Relaxed structures: AuAg3

In AuAg3, every Au atom was replaced by Cu, Ga or Cd. Each began in the structure of AuAg3, and the atoms and the lattice relaxed within its symmetry.

AuAg3 (P-6m2), relaxed in r2SCAN (our DFT code):
{"group": "P-6m2", "cell": {"a": 2.905, "c": 9.522}, "sites": [["Ag", "1a", 0, 0, 0], ["Ag", "2h", "1/3", "2/3", 0.2481], ["Au", "1b", 0, 0, 0.5]]}

AuAg3 (P-6m2), relaxed in PBEsol (our DFT code):
{"group": "P-6m2", "cell": {"a": 2.867, "c": 9.424}, "sites": [["Ag", "1a", 0, 0, 0], ["Ag", "2h", "1/3", "2/3", 0.2481], ["Au", "1b", 0, 0, 0.5]]}

AuAg3 (P-6m2), relaxed in LDA (GPAW):
{"group": "P-6m2", "cell": {"a": 2.838, "c": 9.33}, "sites": [["Ag", "1a", 0, 0, 0], ["Ag", "2h", "1/3", "2/3", 0.2468], ["Au", "1b", 0, 0, 0.5]]}

AuAg3 (P-6m2), relaxed in MS-PBEl (VASP):
{"group": "P-6m2", "cell": {"a": 2.885, "c": 9.514}, "sites": [["Ag", "1a", 0, 0, 0], ["Ag", "2h", "1/3", "2/3", 0.249], ["Au", "1b", 0, 0, 0.5]]}

AuAg3 (P-6m2), relaxed in rSCAN (GPAW):
{"group": "P-6m2", "cell": {"a": 2.907, "c": 9.54}, "sites": [["Ag", "1a", 0, 0, 0], ["Ag", "2h", "1/3", "2/3", 0.2477], ["Au", "1b", 0, 0, 0.5]]}

AuAg3 (P-6m2), relaxed in HSE06 (our DFT code):
{"group": "P-6m2", "cell": {"a": 2.902, "c": 9.684}, "sites": [["Ag", "1a", 0, 0, 0], ["Ag", "2h", "1/3", "2/3", 0.249], ["Au", "1b", 0, 0, 0.5]]}

CuAg3 (P-6m2), relaxed in PBEsol (our DFT code):
{"group": "P-6m2", "cell": {"a": 2.816, "c": 9.028}, "sites": [["Ag", "1a", 0, 0, 0], ["Ag", "2h", "1/3", "2/3", 0.2651], ["Cu", "1b", 0, 0, 0.5]]}

CuAg3 (P-6m2), relaxed in LDA (GPAW):
{"group": "P-6m2", "cell": {"a": 2.78, "c": 8.916}, "sites": [["Ag", "1a", 0, 0, 0], ["Ag", "2h", "1/3", "2/3", 0.265], ["Cu", "1b", 0, 0, 0.5]]}

CuAg3 (P-6m2), relaxed in MS-PBEl (VASP):
{"group": "P-6m2", "cell": {"a": 2.837, "c": 9.117}, "sites": [["Ag", "1a", 0, 0, 0], ["Ag", "2h", "1/3", "2/3", 0.2658], ["Cu", "1b", 0, 0, 0.5]]}

CuAg3 (P-6m2), relaxed in rSCAN (GPAW):
{"group": "P-6m2", "cell": {"a": 2.848, "c": 9.126}, "sites": [["Ag", "1a", 0, 0, 0], ["Ag", "2h", "1/3", "2/3", 0.2658], ["Cu", "1b", 0, 0, 0.5]]}

CuAg3 (P-6m2), relaxed in HSE06 (our DFT code):
{"group": "P-6m2", "cell": {"a": 2.853, "c": 9.338}, "sites": [["Ag", "1a", 0, 0, 0], ["Ag", "2h", "1/3", "2/3", 0.2634], ["Cu", "1b", 0, 0, 0.5]]}

GaAg3 (P-6m2), relaxed in r2SCAN (our DFT code):
{"group": "P-6m2", "cell": {"a": 2.923, "c": 9.202}, "sites": [["Ag", "1a", 0, 0, 0], ["Ag", "2h", "1/3", "2/3", 0.2576], ["Ga", "1b", 0, 0, 0.5]]}

GaAg3 (P-6m2), relaxed in PBEsol (our DFT code):
{"group": "P-6m2", "cell": {"a": 2.896, "c": 9.085}, "sites": [["Ag", "1a", 0, 0, 0], ["Ag", "2h", "1/3", "2/3", 0.258], ["Ga", "1b", 0, 0, 0.5]]}

GaAg3 (P-6m2), relaxed in MS-PBEl (VASP):
{"group": "P-6m2", "cell": {"a": 2.924, "c": 9.132}, "sites": [["Ag", "1a", 0, 0, 0], ["Ag", "2h", "1/3", "2/3", 0.2596], ["Ga", "1b", 0, 0, 0.5]]}

GaAg3 (P-6m2), relaxed in HSE06 (our DFT code):
{"group": "P-6m2", "cell": {"a": 2.929, "c": 9.393}, "sites": [["Ag", "1a", 0, 0, 0], ["Ag", "2h", "1/3", "2/3", 0.2568], ["Ga", "1b", 0, 0, 0.5]]}

CdAg3 (P-6m2), relaxed in r2SCAN (our DFT code):
{"group": "P-6m2", "cell": {"a": 2.97, "c": 9.473}, "sites": [["Ag", "1a", 0, 0, 0], ["Ag", "2h", "1/3", "2/3", 0.2447], ["Cd", "1b", 0, 0, 0.5]]}

CdAg3 (P-6m2), relaxed in PBEsol (our DFT code):
{"group": "P-6m2", "cell": {"a": 2.931, "c": 9.366}, "sites": [["Ag", "1a", 0, 0, 0], ["Ag", "2h", "1/3", "2/3", 0.2452], ["Cd", "1b", 0, 0, 0.5]]}

CdAg3 (P-6m2), relaxed in LDA (GPAW):
{"group": "P-6m2", "cell": {"a": 2.887, "c": 9.249}, "sites": [["Ag", "1a", 0, 0, 0], ["Ag", "2h", "1/3", "2/3", 0.2455], ["Cd", "1b", 0, 0, 0.5]]}

CdAg3 (P-6m2), relaxed in MS-PBEl (VASP):
{"group": "P-6m2", "cell": {"a": 2.962, "c": 9.477}, "sites": [["Ag", "1a", 0, 0, 0], ["Ag", "2h", "1/3", "2/3", 0.2447], ["Cd", "1b", 0, 0, 0.5]]}

CdAg3 (P-6m2), relaxed in rSCAN (GPAW):
{"group": "P-6m2", "cell": {"a": 2.963, "c": 9.489}, "sites": [["Ag", "1a", 0, 0, 0], ["Ag", "2h", "1/3", "2/3", 0.2451], ["Cd", "1b", 0, 0, 0.5]]}

CdAg3 (P-6m2), relaxed in HSE06 (our DFT code):
{"group": "P-6m2", "cell": {"a": 2.964, "c": 9.736}, "sites": [["Ag", "1a", 0, 0, 0], ["Ag", "2h", "1/3", "2/3", 0.2448], ["Cd", "1b", 0, 0, 0.5]]}

GaAg3 (P-6m2), held on the lattice of AuAg3, relaxed in r2SCAN (our DFT code):
{"group": "P-6m2", "cell": {"a": 2.905, "c": 9.522}, "sites": [["Ag", "1a", 0, 0, 0], ["Ag", "2h", "1/3", "2/3", 0.2557], ["Ga", "1b", 0, 0, 0.5]]}

GaAg3 (P-6m2), held on the lattice of AuAg3, relaxed in PBEsol (our DFT code):
{"group": "P-6m2", "cell": {"a": 2.867, "c": 9.424}, "sites": [["Ag", "1a", 0, 0, 0], ["Ag", "2h", "1/3", "2/3", 0.256], ["Ga", "1b", 0, 0, 0.5]]}

GaAg3 (P-6m2), held on the lattice of AuAg3, relaxed in LDA (GPAW):
{"group": "P-6m2", "cell": {"a": 2.838, "c": 9.33}, "sites": [["Ag", "1a", 0, 0, 0], ["Ag", "2h", "1/3", "2/3", 0.2562], ["Ga", "1b", 0, 0, 0.5]]}

GaAg3 (P-6m2), held on the lattice of AuAg3, relaxed in MS-PBEl (VASP):
{"group": "P-6m2", "cell": {"a": 2.885, "c": 9.512}, "sites": [["Ag", "1a", 0, 0, 0], ["Ag", "2h", "1/3", "2/3", 0.2576], ["Ga", "1b", 0, 0, 0.5]]}

GaAg3 (P-6m2), held on the lattice of AuAg3, relaxed in rSCAN (GPAW):
{"group": "P-6m2", "cell": {"a": 2.907, "c": 9.54}, "sites": [["Ag", "1a", 0, 0, 0], ["Ag", "2h", "1/3", "2/3", 0.2565], ["Ga", "1b", 0, 0, 0.5]]}

GaAg3 (P-6m2), held on the lattice of AuAg3, relaxed in HSE06 (our DFT code):
{"group": "P-6m2", "cell": {"a": 2.902, "c": 9.683}, "sites": [["Ag", "1a", 0, 0, 0], ["Ag", "2h", "1/3", "2/3", 0.2549], ["Ga", "1b", 0, 0, 0.5]]}
